Relaxed structures: TiZrCN

A uniaxial stress strained TiZrCN along [100]. Positive strain is tensile. Indices refer to the conventional cell of the ordered crystal (P4/mmm). The atoms and the rest of the lattice relaxed, so that the only stress is the imposed one.

TiZrCN (P4/mmm), relaxed in LDA (VASP):
{"group": "P4/mmm", "cell": {"a": 3.159, "c": 4.381}, "sites": [["C", "1b", 0, 0, 0.5], ["N", "1c", 0.5, 0.5, 0], ["Ti", "1a", 0, 0, 0], ["Zr", "1d", 0.5, 0.5, 0.5]]}

TiZrCN (P4/mmm), relaxed in revTPSS (VASP):
{"group": "P4/mmm", "cell": {"a": 3.195, "c": 4.435}, "sites": [["C", "1b", 0, 0, 0.5], ["N", "1c", 0.5, 0.5, 0], ["Ti", "1a", 0, 0, 0], ["Zr", "1d", 0.5, 0.5, 0.5]]}

TiZrCN (P4/mmm), -1.5% uniaxial strain along [100], relaxed in r2SCAN (VASP):
{"group": "Pmmm", "cell": {"a": 3.158, "b": 3.219, "c": 4.445}, "sites": [["C", "1c", 0, 0, 0.5], ["N", "1f", 0.5, 0.5, 0], ["Ti", "1a", 0, 0, 0], ["Zr", "1h", 0.5, 0.5, 0.5]]}

TiZrCN (P4/mmm), -1.5% uniaxial strain along [100], relaxed in PBEsol (Quantum ESPRESSO):
{"group": "Pmmm", "cell": {"a": 3.128, "b": 3.19, "c": 4.411}, "sites": [["C", "1c", 0, 0, 0.5], ["N", "1f", 0.5, 0.5, 0], ["Ti", "1a", 0, 0, 0], ["Zr", "1h", 0.5, 0.5, 0.5]]}

TiZrCN (P4/mmm), -1.5% uniaxial strain along [100], relaxed in revTPSS (VASP):
{"group": "Pmmm", "cell": {"a": 3.147, "b": 3.21, "c": 4.443}, "sites": [["C", "1c", 0, 0, 0.5], ["N", "1f", 0.5, 0.5, 0], ["Ti", "1a", 0, 0, 0], ["Zr", "1h", 0.5, 0.5, 0.5]]}

TiZrCN (P4/mmm), +1.5% uniaxial strain along [100], relaxed in r2SCAN (VASP):
{"group": "Pmmm", "cell": {"a": 3.194, "b": 3.254, "c": 4.425}, "sites": [["C", "1c", 0, 0, 0.5], ["N", "1f", 0.5, 0.5, 0], ["Ti", "1a", 0, 0, 0], ["Zr", "1h", 0.5, 0.5, 0.5]]}

TiZrCN (P4/mmm), +1.5% uniaxial strain along [100], relaxed in PBEsol (Quantum ESPRESSO):
{"group": "Pmmm", "cell": {"a": 3.162, "b": 3.223, "c": 4.393}, "sites": [["C", "1c", 0, 0, 0.5], ["N", "1f", 0.5, 0.5, 0], ["Ti", "1a", 0, 0, 0], ["Zr", "1h", 0.5, 0.5, 0.5]]}

TiZrCN (P4/mmm), +1.5% uniaxial strain along [100], relaxed in revTPSS (VASP):
{"group": "Pmmm", "cell": {"a": 3.182, "b": 3.243, "c": 4.427}, "sites": [["C", "1c", 0, 0, 0.5], ["N", "1f", 0.5, 0.5, 0], ["Ti", "1a", 0, 0, 0], ["Zr", "1h", 0.5, 0.5, 0.5]]}

TiZrCN (P4/mmm), +3% uniaxial strain along [100], relaxed in r2SCAN (VASP):
{"group": "Pmmm", "cell": {"a": 3.184, "b": 3.302, "c": 4.413}, "sites": [["C", "1c", 0, 0, 0.5], ["N", "1f", 0.5, 0.5, 0], ["Ti", "1a", 0, 0, 0], ["Zr", "1h", 0.5, 0.5, 0.5]]}

TiZrCN (P4/mmm), +3% uniaxial strain along [100], relaxed in PBEsol (Quantum ESPRESSO):
{"group": "Pmmm", "cell": {"a": 3.15, "b": 3.271, "c": 4.384}, "sites": [["C", "1c", 0, 0, 0.5], ["N", "1f", 0.5, 0.5, 0], ["Ti", "1a", 0, 0, 0], ["Zr", "1h", 0.5, 0.5, 0.5]]}

TiZrCN (P4/mmm), +3% uniaxial strain along [100], relaxed in LDA (VASP):
{"group": "Pmmm", "cell": {"a": 3.131, "b": 3.253, "c": 4.363}, "sites": [["C", "1c", 0, 0, 0.5], ["N", "1f", 0.5, 0.5, 0], ["Ti", "1a", 0, 0, 0], ["Zr", "1h", 0.5, 0.5, 0.5]]}

TiZrCN (P4/mmm), +3% uniaxial strain along [100], relaxed in revTPSS (VASP):
{"group": "Pmmm", "cell": {"a": 3.169, "b": 3.291, "c": 4.417}, "sites": [["C", "1c", 0, 0, 0.5], ["N", "1f", 0.5, 0.5, 0], ["Ti", "1a", 0, 0, 0], ["Zr", "1h", 0.5, 0.5, 0.5]]}

TiZrCN (P4/mmm), +3% uniaxial strain along [100], other dimensions held, relaxed in r2SCAN (VASP):
{"group": "Pmmm", "cell": {"a": 3.206, "b": 3.302, "c": 4.435}, "sites": [["C", "1c", 0, 0, 0.5], ["N", "1f", 0.5, 0.5, 0], ["Ti", "1a", 0, 0, 0], ["Zr", "1h", 0.5, 0.5, 0.5]]}

TiZrCN (P4/mmm), +3% uniaxial strain along [100], other dimensions held, relaxed in PBEsol (Quantum ESPRESSO):
{"group": "Pmmm", "cell": {"a": 3.176, "b": 3.271, "c": 4.403}, "sites": [["C", "1c", 0, 0, 0.5], ["N", "1f", 0.5, 0.5, 0], ["Ti", "1a", 0, 0, 0], ["Zr", "1h", 0.5, 0.5, 0.5]]}

TiZrCN (P4/mmm), +3% uniaxial strain along [100], other dimensions held, relaxed in revTPSS (VASP):
{"group": "Pmmm", "cell": {"a": 3.195, "b": 3.291, "c": 4.435}, "sites": [["C", "1c", 0, 0, 0.5], ["N", "1f", 0.5, 0.5, 0], ["Ti", "1a", 0, 0, 0], ["Zr", "1h", 0.5, 0.5, 0.5]]}
